Relaxed structures: BaAl2Si2

In BaAl2Si2, every Al atom was replaced by Zn, Ga or Ge. Each began in the structure of BaAl2Si2, and the atoms and the lattice relaxed within its symmetry.

BaAl2Si2 (P-3m1), relaxed in LDA (GPAW):
{"group": "P-3m1", "cell": {"a": 4.193, "c": 7.615}, "sites": [["Al", "2d", "1/3", "2/3", 0.3769], ["Ba", "1a", 0, 0, 0], ["Si", "2d", "1/3", "2/3", 0.7148]]}

BaAl2Si2 (P-3m1), relaxed in r2SCAN (our DFT code):
{"group": "P-3m1", "cell": {"a": 4.24, "c": 7.795}, "sites": [["Al", "2d", "1/3", "2/3", 0.38], ["Ba", "1a", 0, 0, 0], ["Si", "2d", "1/3", "2/3", 0.7114]]}

BaZn2Si2 (P-3m1), unstable to distortion according to a learned potential, relaxed in LDA (GPAW):
{"group": "P-3m1", "cell": {"a": 4.15, "c": 7.393}, "sites": [["Ba", "1a", 0, 0, 0], ["Si", "2d", "1/3", "2/3", 0.6922], ["Zn", "2d", "1/3", "2/3", 0.3577]]}

BaZn2Si2 (P-3m1), unstable to distortion according to a learned potential, relaxed in r2SCAN (our DFT code):
{"group": "P-3m1", "cell": {"a": 4.233, "c": 7.562}, "sites": [["Ba", "1a", 0, 0, 0], ["Si", "2d", "1/3", "2/3", 0.6926], ["Zn", "2d", "1/3", "2/3", 0.3619]]}

BaGa2Si2 (P-3m1), relaxed in LDA (GPAW):
{"group": "P-3m1", "cell": {"a": 4.195, "c": 7.527}, "sites": [["Ba", "1a", 0, 0, 0], ["Ga", "2d", "1/3", "2/3", 0.3627], ["Si", "2d", "1/3", "2/3", 0.7113]]}

BaGa2Si2 (P-3m1), relaxed in r2SCAN (our DFT code):
{"group": "P-3m1", "cell": {"a": 4.226, "c": 7.735}, "sites": [["Ba", "1a", 0, 0, 0], ["Ga", "2d", "1/3", "2/3", 0.3653], ["Si", "2d", "1/3", "2/3", 0.7077]]}

BaGe2Si2 (P-3m1), relaxed in LDA (GPAW):
{"group": "P-3m1", "cell": {"a": 4.368, "c": 7.009}, "sites": [["Ba", "1a", 0, 0, 0], ["Ge", "2d", "1/3", "2/3", 0.3516], ["Si", "2d", "1/3", "2/3", 0.6979]]}

BaGe2Si2 (P-3m1), relaxed in r2SCAN (our DFT code):
{"group": "P-3m1", "cell": {"a": 4.447, "c": 7.164}, "sites": [["Ba", "1a", 0, 0, 0], ["Ge", "2d", "1/3", "2/3", 0.3571], ["Si", "2d", "1/3", "2/3", 0.6962]]}

BaGa2Si2 (P-3m1), held on the lattice of BaAl2Si2, relaxed in PBEsol (our DFT code):
{"group": "P-3m1", "cell": {"a": 4.218, "c": 7.662}, "sites": [["Ba", "1a", 0, 0, 0], ["Ga", "2d", "1/3", "2/3", 0.3641], ["Si", "2d", "1/3", "2/3", 0.7101]]}

BaGa2Si2 (P-3m1), held on the lattice of BaAl2Si2, relaxed in LDA (GPAW):
{"group": "P-3m1", "cell": {"a": 4.193, "c": 7.615}, "sites": [["Ba", "1a", 0, 0, 0], ["Ga", "2d", "1/3", "2/3", 0.3642], ["Si", "2d", "1/3", "2/3", 0.7106]]}

BaGa2Si2 (P-3m1), held on the lattice of BaAl2Si2, relaxed in r2SCAN (our DFT code):
{"group": "P-3m1", "cell": {"a": 4.24, "c": 7.795}, "sites": [["Ba", "1a", 0, 0, 0], ["Ga", "2d", "1/3", "2/3", 0.3656], ["Si", "2d", "1/3", "2/3", 0.707]]}
